Computed properties of Cr2OSeBr2 (Pmm2)

Cr2OSeBr2 was built from Cr2OSBr2 (Pmm2; itself made from CrSBr by substitution) by replacing S by Se.

rev-vdW-DF2: plane-wave DFT (VASP), gave the structure

Computing times, on virtual CPUs of a shared server
Method | k-points | One run
rev-vdW-DF2 (VASP) | 10×8×4 | 3.4 min on 6 CPUs
One run is the wall time to compute the 6-atom cell from scratch, at fixed geometry with those k-points, plus any analysis of its bands, orbitals and charges, which differs between methods.

A machine-learned potential finds that this structure, once disturbed, distorts and gains at least 87 meV per atom. rev-vdW-DF2 often misses the gap of magnetic compounds like this one. The formation energy's elemental references include the Br2 molecule. The spins were started parallel, and another order may lie lower.

data_Cr2OSeBr2
_symmetry_space_group_name_H-M 'Pmm2'
_symmetry_Int_Tables_number 25
_cell_length_a 3.373
_cell_length_b 4.795
_cell_length_c 7.649
_cell_angle_alpha 90
_cell_angle_beta 90
_cell_angle_gamma 90
loop_
_atom_site_label
_atom_site_fract_x
_atom_site_fract_y
_atom_site_fract_z
O1 0 0 0.061
Se1 0.5 0.5 0.8812
Cr1 0.5 0 0.9214
Cr2 0 0.5 0.1151
Br1 0 0 0.6684
Br2 0.5 0.5 0.3529

Cr has 2 Br at 2.48 to 2.57, 2 O at 2.00 to 2.43 and 2 Se at 2.42 to 2.46 Å.

Method | Formation energy (eV/atom) | Spin moment per atom (μB) | Volume per atom (Å³)
rev-vdW-DF2 | −0.883 | 1.00 | 20.62

It has no band gap in rev-vdW-DF2.